Tetragonal Pd5Ag4 from first principles

This crystal was derived from Pd5Au4 (I4/m) by replacing Au by Ag.

How was it computed?
r2SCAN: meta-GGA DFT (VASP), gave the structure
PBEsol: plane-wave DFT (GPAW), relaxed for itself
SevenNet-l3i5: machine-learned potential, relaxed for itself

Computing times, on virtual CPUs of a shared Intel Xeon server
Method | k-points | One run
r2SCAN (VASP) | 11×11×11 | not given
r2SCAN (GPAW) | 11×11×11 | 52 min on 8 CPUs
PBEsol (GPAW) | 11×11×11 | 11 min on 8 CPUs
SCAN+rVV10 (VASP) | 11×11×11 | not given
SevenNet-l3i5 | n/a | under 1 s on 1 CPU
One run is the wall time to compute the 9-atom cell from scratch, at fixed geometry with those k-points, plus any analysis of its bands, orbitals and charges, which differs between methods.

A machine-learned potential finds that this structure, once disturbed, distorts and gains at least 24 meV per atom. The density of states is a broadened average over interpolated bands, and can be 20% or more from the value at the Fermi level itself.

Where are the atoms?
Tetragonal, I4/m (No. 87), with a = 10.010 Å, c = 2.878 Å
Pd 2a (0, 0, 0), 8h (0.3196, 0.3493, 0)
Ag 8h (0.0322, 0.3317, 0)

What is known of its stability?
At 0 K, SevenNet-l3i5 finds it unstable, with imaginary vibration at the zone centre (down to 35i cm⁻¹).

What does the calculation predict?
Property | r2SCAN | PBEsol | SevenNet-l3i5
Formation energy (eV/atom) | −0.024 | n/a | 0.001
Volume per atom (Å³) | 16.02 | 15.52 | 16.49
Density of states at E_F (states/eV per atom) | 0.58 | 0.63 | n/a

It has no band gap in r2SCAN, and the states at the Fermi level are mainly Pd d.